Crystal record: Ti2NbMoS8 (P3m1)

This crystal was modelled from Ti2ReMoS8 (P3m1; itself made from MoS2 by substitution) by replacing Re by Nb.

Structure relaxed by PBE+D3(BJ) in the program GPAW. Also run on that structure: r2SCAN (Quantum ESPRESSO).

Computing times, on virtual CPUs of a shared server
Method | k-points | One run
PBE+D3(BJ) (GPAW) | 12×12×2 | 2 min on 8 CPUs
r2SCAN (Quantum ESPRESSO) | 12×12×2 | not given
One run is the wall time to compute the 12-atom cell from scratch, at fixed geometry with those k-points, plus any analysis of its bands, orbitals and charges, which differs between methods.

The density of states is a broadened average over interpolated bands, and can be 20% or more from the value at the Fermi level itself. The formation energy's elemental references include the S8 molecule.

The crystal is trigonal (P3m1). Its primitive cell in POSCAR format:
Ti2NbMoS8
1.0
1.6306 0 2.8244
1.6306 0 -2.8244
0 23.5773 0
S Ti Mo Nb
8 2 1 1
Direct
0.6667 0.3333 0.3091
0.3333 0.6667 0.1889
0.6667 0.3333 0.4386
0.3333 0.6667 0.0603
0.6667 0.3333 0.8116
0.3333 0.6667 0.6927
0.6667 0.3333 0.94
0.3333 0.6667 0.5589
0.6667 0.3333 0.1244
0.3333 0.6667 0.8757
0.3333 0.6667 0.3738
0.6667 0.3333 0.626

Method | Formation energy (eV/atom) | Volume per atom (Å³) | Density of states within 0.4 eV of E_F (states/eV per atom)
PBE+D3(BJ) | −1.177 | 18.10 | 0.39
r2SCAN | n/a | n/a | 0.33

It has no band gap in PBE+D3(BJ), and the states at the Fermi level are mainly Nb d, S p and Ti d.